Y6BiSe5 (C2/m)

The starting structure is a calculated one from the Alexandria database (agm006121067).

How was it computed?
Structure relaxed by r2SCAN in our DFT code. Also run on that structure: the hybrid HSE06 (our DFT code). Relaxed separately: PBEsol (our DFT code).

Computing times, on virtual CPUs of a shared AMD EPYC server
Method | k-points | One run
r2SCAN (our DFT code) | 5×5×5 | 1.7 min on 1 CPU
r2SCAN (VASP) | 5×5×5 | not given
PBEsol (our DFT code) | 5×5×5 | 60 s on 1 CPU
r2SCAN+SOC (our DFT code) | 5×5×5 | 60 s on 4 CPUs
HSE06 (our DFT code) | 5×5×5 | 67 s on 8 CPUs
HISS (our DFT code) | 5×5×5 | 60 s on 8 CPUs
One run is the wall time to compute the 12-atom cell from scratch, at fixed geometry with those k-points, plus any analysis of its bands, orbitals and charges, which differs between methods.

HSE06 tends to make a metal's bands too wide and its moments too large, so a GGA is often nearer to measurement. The density of states is a broadened average over interpolated bands, and can be 20% or more from the value at the Fermi level itself.

Where are the atoms?
The crystal is monoclinic (C2/m). Its primitive cell in fractional coordinates:
a, b, c = 7.176, 7.176, 7.195 Å; α, β, γ = 99.63°, 99.63°, 120.11°
Se 0.5 0.5 0.5
Se 0.6679 0.3321 0
Se 0.3321 0.6679 0
Se 0.8391 0.1609 0.5
Se 0.1609 0.8391 0.5
Y 0.2596 0.2596 0.7397
Y 0.7404 0.7404 0.2603
Y 0.9116 0.5658 0.735
Y 0.0884 0.4342 0.265
Y 0.4342 0.0884 0.265
Y 0.5658 0.9116 0.735
Bi 0 0 0

What does the calculation predict?
Property | Method and value
Formation energy (eV/atom) | r2SCAN gives −1.862, PBEsol gives −1.694
Volume per atom (Å³) | r2SCAN gives 25.17, PBEsol gives 24.24
Bulk modulus (GPa) | PBEsol gives 80
Density of states within 0.4 eV of E_F (states/eV per atom) | r2SCAN gives 0.44, HSE06 gives 0.39, PBEsol gives 0.45
Shear modulus (GPa) | PBEsol gives 38
Debye temperature from elasticity (K) | PBEsol gives 276

It has no band gap in r2SCAN, and the states at the Fermi level are mainly Y d. It has none in HSE06 or HISS either.

What is known of its stability?
At 0 K, PBEsol finds no imaginary vibration at the zone centre.